Relaxed structures: Li2H2SbCl

Hydrostatic pressure was applied to Li2H2SbCl. The atoms and the lattice relaxed at each pressure.

Li2H2SbCl (Pm), unstable to distortion according to a learned potential, relaxed in PBE (GPAW):
{"group": "Pm", "cell": {"a": 4.758, "b": 4.029, "c": 5.969, "beta": 91.31}, "sites": [["Cl", "1a", 0.7384, 0, 0.9213], ["H", "1a", 0.2809, 0, 0.4094], ["H", "1b", 0.2251, 0.5, 0.1681], ["Li", "1a", 0.7163, 0, 0.3052], ["Li", "1b", 0.7778, 0.5, 0.7408], ["Sb", "1b", 0.2614, 0.5, 0.4552]]}

Li2H2SbCl (Pm), at 2.5 GPa, relaxed in PBE (GPAW):
{"group": "Pm", "cell": {"a": 4.801, "b": 4.043, "c": 4.829, "beta": 92.37}, "sites": [["Cl", "1a", 0.6793, 0, 0.8993], ["H", "1a", 0.2482, 0, 0.3751], ["H", "1b", 0.2087, 0.5, 0.0641], ["Li", "1a", 0.7299, 0, 0.3933], ["Li", "1b", 0.8743, 0.5, 0.8465], ["Sb", "1b", 0.2596, 0.5, 0.4216]]}

Li2H2SbCl (Pm), at 5 GPa, relaxed in PBE (GPAW):
{"group": "Pm", "cell": {"a": 4.509, "b": 4.057, "c": 4.716, "beta": 93.05}, "sites": [["Cl", "1a", 0.6711, 0, 0.9045], ["H", "1a", 0.2405, 0, 0.3798], ["H", "1b", 0.2106, 0.5, 0.0566], ["Li", "1a", 0.7572, 0, 0.3995], ["Li", "1b", 0.8535, 0.5, 0.8371], ["Sb", "1b", 0.2671, 0.5, 0.4226]]}

Li2H2SbCl (Pm), at 7.5 GPa, relaxed in PBE (GPAW) (doubtful):
{"group": "Pm", "cell": {"a": 3.869, "b": 4.359, "c": 4.64, "beta": 90.01}, "sites": [["Cl", "1a", 0.2502, 0, 0.1112], ["H", "1a", 0.7499, 0, 0.6173], ["H", "1b", 0.75, 0.5, 0.9632], ["Li", "1a", 0.25, 0, 0.6088], ["Li", "1b", 0.2499, 0.5, 0.1111], ["Sb", "1b", 0.75, 0.5, 0.5885]]}
